Crystal record: Rb2BaSb3O9 (P-3m1)

This crystal was derived from Cs2BaSb3O9 (P-3m1; itself made from K2BaBi3O9 by substitution) by replacing Cs by Rb.

PBEsol: plane-wave DFT (VASP), gave the structure
SevenNet-l3i5: machine-learned potential, relaxed for itself

Computing times, on virtual CPUs of a shared server
Method | k-points | One run
PBEsol (VASP) | 6×6×5 | 4.2 min on 2 CPUs
r2SCAN+rVV10 (VASP) | 6×6×5 | 4.5 min on 16 CPUs
SevenNet-l3i5 | n/a | under 1 s on 1 CPU
One run is the wall time to compute the 15-atom cell from scratch, at fixed geometry with those k-points, plus any analysis of its bands, orbitals and charges, which differs between methods.

The density of states is a broadened average over interpolated bands, and can be 20% or more from the value at the Fermi level itself.

The crystal is trigonal (P-3m1). Its primitive cell in extended XYZ format, in Å:
15
Lattice="0 2.8981 -5.0197 0 2.8981 5.0197 7.0983 0 0" pbc="T T T"
O 2.317 4.38 0.818
O 4.782 1.416 -0.818
O 0 1.449 2.51
O 4.782 4.38 -0.818
O 0 1.449 -2.51
O 2.317 1.416 0.818
O 4.782 2.898 -3.384
O 0 2.898 0
O 2.317 2.898 3.384
Sb 3.549 0 0
Sb 5.894 2.898 -1.673
Sb 1.204 2.898 1.673
Rb 2.394 2.898 -1.673
Rb 4.705 2.898 1.673
Ba 0 0 0

At 0 K, SevenNet-l3i5 finds no imaginary vibration in a supercell of 60 atoms.

Formation energy (eV/atom): PBEsol gives −1.797, SevenNet-l3i5 gives −1.659
Volume per atom (Å³): PBEsol gives 13.77, SevenNet-l3i5 gives 14.30
Bulk modulus (GPa): SevenNet-l3i5 gives 127
Density of states within 0.4 eV of E_F (states/eV per atom): PBEsol gives 0.05

It has no band gap in PBEsol, and the states at the Fermi level are mainly O p and Sb s.